Crystal record: CoPt2Ni3 (Cm)

The starting structure is that of Ni (Fm-3m), with 1/3 of the Ni replaced by Pt and 1/6 of the Ni replaced by Co in one ordered arrangement.

PBEsol: plane-wave DFT (VASP), gave the structure
MACE-MPA-0: machine-learned potential, relaxed for itself

Computing times, on virtual CPUs of a shared server
Method | k-points | One run
PBEsol (VASP) | 13×7×13 | 3.6 min on 12 CPUs
MACE-MPA-0 | n/a | under 1 s on 1 CPU
One run is the wall time to compute the 6-atom cell from scratch, at fixed geometry with those k-points, plus any analysis of its bands, orbitals and charges, which differs between methods.

The density of states is a broadened average over interpolated bands, and can be 20% or more from the value at the Fermi level itself. The spins were started parallel, and another order may lie lower. The k-mesh alone can make changes of about 3% in the density of states, so its trend here is hardly resolved.

Property | PBEsol | MACE-MPA-0
Formation energy (eV/atom) | −0.033 | −0.035
Spin moment per atom (μB) | 0.75 | n/a
Volume per atom (Å³) | 12.18 | 12.81
Bulk modulus (GPa) | n/a | 217
Density of states at E_F (states/eV per atom) | 1.28 | n/a

It has no band gap in PBEsol, and the states at the Fermi level are mainly Ni d, Co d and Pt d.

At 0 K, MACE-MPA-0 finds no imaginary vibration in a supercell of 48 atoms.

data_CoPt2Ni3
_symmetry_space_group_name_H-M 'Cm'
_symmetry_Int_Tables_number 8
_cell_length_a 11.062
_cell_length_b 2.635
_cell_length_c 5.142
_cell_angle_alpha 90
_cell_angle_beta 102.68
_cell_angle_gamma 90
loop_
_atom_site_label
_atom_site_fract_x
_atom_site_fract_y
_atom_site_fract_z
Co1 0.6709 0 0.3347
Ni1 0.9976 0 0.9998
Ni2 0.333 0 0.1684
Ni3 0.331 0 0.6624
Pt1 0.9961 0 0.4889
Pt2 0.6714 0 0.8457